MgHfZn6 (P4/mmm)

MgHfZn6 was built from MgTiZn6 (P4/mmm) by replacing Ti by Hf.

How was it computed?
The geometry is from r2SCAN (our DFT code, 500 eV cutoff) under symmetry constraints. Single-point runs followed with the hybrid HSE06 (our DFT code). Values from PBEsol (our DFT code) and the machine-learned potential PET-OMat-S follow a separate relaxation.

Computing times, on virtual CPUs of a shared AMD EPYC server
Method | k-points | One run
r2SCAN (our DFT code) | 10×10×5 | 57 s on 1 CPU
r2SCAN (GPAW) | 10×10×5 | not given
PBEsol (our DFT code) | 10×10×5 | 33 s on 1 CPU
rSCAN (GPAW) | 10×10×5 | not given
MS-B86bl (VASP) | 10×10×5 | not given
HSE06 (our DFT code) | 8×8×4 | 58 s on 6 CPUs
PET-OMat-S | n/a | under 1 s on 1 CPU
One run is the wall time to compute the 8-atom cell from scratch, at fixed geometry with those k-points, plus any analysis of its bands, orbitals and charges, which differs between methods.

HSE06 tends to make a metal's bands too wide and its moments too large, so a GGA is often nearer to measurement. The density of states is a broadened average over interpolated bands, and can be 20% or more from the value at the Fermi level itself.

What does the calculation predict?
Formation energy (eV/atom): r2SCAN gives −0.101, PBEsol gives −0.098, PET-OMat-S gives −0.111
Volume per atom (Å³): r2SCAN gives 15.86, PBEsol gives 15.62, PET-OMat-S gives 16.45
Bulk modulus (GPa): PBEsol gives 88, PET-OMat-S gives 75
Density of states at E_F (states/eV per atom): r2SCAN gives 0.47, HSE06 gives 0.40, PBEsol gives 0.49
Shear modulus (GPa): PBEsol gives 36, PET-OMat-S gives 42
Debye temperature from elasticity (K): PBEsol gives 285, PET-OMat-S gives 309

It has no band gap in r2SCAN, and the states at the Fermi level are mainly Hf d and Zn p. It has none in HSE06 either. Local-orbital optB88-vdW in the program CP2K has no result, as it failed a test of convergence.

What is known of its stability?
At 0 K, PET-OMat-S finds it unstable, with imaginary vibration in a supercell of 32 atoms (down to 25i cm⁻¹).

Where are the atoms?
data_MgHfZn6
_symmetry_space_group_name_H-M 'P4/mmm'
_symmetry_Int_Tables_number 123
_cell_length_a 4.042
_cell_length_b 4.042
_cell_length_c 7.764
_cell_angle_alpha 90
_cell_angle_beta 90
_cell_angle_gamma 90
loop_
_atom_site_label
_atom_site_fract_x
_atom_site_fract_y
_atom_site_fract_z
Mg1 0 0 0
Hf1 0 0 0.5
Zn1 0.5 0.5 0
Zn2 0.5 0.5 0.5
Zn3 0 0.5 0.2474